Triclinic CsRb2V3O6 from first principles

The starting structure is that of RbMnO2 (P-1), with Mn replaced by V, and the Rb on one of its sites replaced by Cs.

VASP relaxed the atoms and the lattice in PBE+U, with PBE PAW potentials (O, V_pv, Rb_sv, Cs_sv), a 520 eV cutoff, Gaussian smearing of 0.05 eV, U = 3.25 eV on V d and 4×3×3 k-points along the computed cell's own vectors. r2SCAN was run once at that geometry, with no U, from the same starting spins. The spins are collinear and spin–orbit coupling is left out, so no moment has an orbital part. An atom's moment is the part within a sphere round it, so the atoms' moments needn't add up to the cell's. In a test, such moments on V to Ni lay typically 0.2 to 0.4 μB from measured ordered moments. In a test, a search of spin orders like the one below ended with antiparallel spins for three in four known antiferromagnets, and with parallel ones for seven in eight ferromagnets.

Computing times, on virtual CPUs of a shared Intel Xeon server
Method | k-points | Work | Runs | Total CPU time
PBE+U (VASP) | 4×3×3 | 1 cell of 24 atoms, relaxed | 19 | 35 h
r2SCAN (VASP) | 4×3×3 | 1 cell of 24 atoms, fixed geometry | 1 | 2.6 h
A total includes any relaxation, mostly from another method's geometry, and further runs for band edges, spin states, other properties or references, whose cells and meshes can differ.

The relaxed crystal lies within 0.1 Å of the higher symmetry P-1. In a test of crystals so near a higher symmetry, about one in twenty had stopped over 1 meV per atom short of its minimum. The PBE+U formation energy is against the pure elements, each relaxed by the same method but with no U on V. It includes the fitted corrections of Wang et al. (2021) that the Materials Project uses: −0.687 eV for each O and −1.700 eV for each V. In a test on known compounds, such values lay typically 0.05 eV per atom from measured enthalpies, and over 0.18 in one case of ten. It doesn't show whether the crystal is stable against other compounds.

Property | Method and value
Net spin moment of the 24-atom cell | PBE+U gives 0.00 μB, r2SCAN gives 0.01 μB
Formation energy | PBE+U gives −2.123 eV/atom
Volume | PBE+U gives 19.25 Å³ per atom

In PBE+U the state given has antiparallel spins that cancel, and a gap at the computed k-points. Its spins started with sizes of 3 μB on V. The crystal was first relaxed from a start with parallel spins, and two other patterns of signs were then tried at that geometry. The lower lay 11 meV per atom of V below the first state, so it was relaxed in its turn and is the one given. The first had parallel spins, with a net moment of 12.00 μB for this cell. An order that wasn't tried may lie lower. The relaxation kept the symmetry of the atoms and their starting spins. Any distortions of under 0.02 Å were then averaged out. The crystal started in the space group P-1 and ended in P1. That change may belong to this one state at 0 K, and need not be seen in a sample.

The crystal is triclinic (P1). Its 24-atom cell in fractional coordinates:
a, b, c = 6.717, 8.32, 8.841 Å; α, β, γ = 75.61°, 82.13°, 75.57°
O 0.3013 0.8222 0.3631
O 0.7043 0.1798 0.637
O 0.7938 0.2366 0.2792
O 0.2069 0.7639 0.72
O 0.2263 0.7678 0.0564
O 0.7697 0.2298 0.9445
O 0.638 0.5758 0.393
O 0.3646 0.4235 0.6092
O 0.3745 0.4056 0.9539
O 0.6223 0.5942 0.048
O 0.6039 0.5908 0.7189
O 0.3969 0.4113 0.2818
V 0.4173 0.6622 0.2259
V 0.5783 0.3373 0.7756
V 0.6055 0.3402 0.4436
V 0.3981 0.6611 0.5571
V 0.6086 0.3406 0.1072
V 0.3908 0.6584 0.8927
Rb 0.1617 0.0982 0.102
Rb 0.8372 0.9007 0.896
Rb 0.0034 0.4842 0.7959
Rb 0.9952 0.5152 0.2021
Cs 0.8259 0.8647 0.4498
Cs 0.1753 0.136 0.5475

Spin moments in μB, in the same order of atoms:
PBE+U: −0.01 −0.01 −0.01 0.02 0.00 −0.03 0.00 −0.01 −0.02 0.00 0.02 0.00 1.83 1.81 −1.82 −1.82 1.84 −1.81 0.00 0.00 0.00 0.00 0.00 0.00
r2SCAN: 0.01 0.01 0.00 −0.01 −0.01 0.03 0.00 0.01 0.03 −0.01 −0.04 0.00 −1.72 −1.70 1.70 1.70 −1.73 1.71 0.00 0.00 0.00 0.00 0.00 0.00